Computed properties of NaFeSn2O6 (C2/c)

The starting structure is that of LiFeSi2O6 (C2/c), with Li replaced by Na and Si replaced by Sn.

VASP relaxed the cell in r2SCAN, with PBE PAW potentials (O, Na_pv, Fe, Sn_d), a 520 eV cutoff, Gaussian smearing of 0.02 eV. A copy was also relaxed with PBEsol (VASP) and the machine-learned potential MACE-MPA-0.

Computing times, on virtual CPUs of a shared server
Method | k-points | One run
r2SCAN (VASP) | 3×3×4 | not given
r2SCAN (GPAW) | 3×3×4 | 22 min on 8 CPUs
PBEsol (VASP) | 3×3×4 | not given
LAK (VASP) | 3×3×4 | not given
MACE-MPA-0 | n/a | under 1 s on 1 CPU
One run is the wall time to compute the 20-atom cell from scratch, at fixed geometry with those k-points, plus any analysis of its bands, orbitals and charges, which differs between methods.

In r2SCAN, the conduction edge lies off the points of symmetry and was only roughly located, which at times puts the electron mass 10% or more off. Bulk NaFeSn2O6 was computed with parallel spins. At its relaxed geometry under PBEsol, one antiparallel start ends about 70 meV per magnetic atom lower, so the moment, gap and stability given are not the ground state's.

Monoclinic, C2/c (No. 15), with a = 11.515 Å, b = 8.980 Å, c = 5.778 Å, β = 112.1°
O 8f (0.0855, 0.089, 0.137), 8f (0.3454, 0.045, 0.524), 8f (0.3444, 0.304, 0.203)
Na 4e (0, 0.297, 1/4)
Fe 4e (0, 0.075, 3/4)
Sn 8f (0.2637, 0.103, 0.165)

At 0 K, MACE-MPA-0 finds no imaginary vibration in a supercell of 40 atoms.

Property | Method and value
Band gap (eV) | r2SCAN gives 1.56, PBEsol gives 0.46
Formation energy (eV/atom) | r2SCAN gives −1.718, PBEsol gives −1.518
Spin moment per atom (μB) | r2SCAN gives 0.50, PBEsol gives 0.50
Volume per atom (Å³) | r2SCAN gives 13.84, PBEsol gives 13.90, MACE-MPA-0 gives 14.37
Bulk modulus (GPa) | MACE-MPA-0 gives 71
Harmonic-mean electron mass (m_e) | r2SCAN gives 2.182, PBEsol gives 1.870

In r2SCAN the valence edge is mainly O p and Fe d; the conduction edge is mainly Fe d.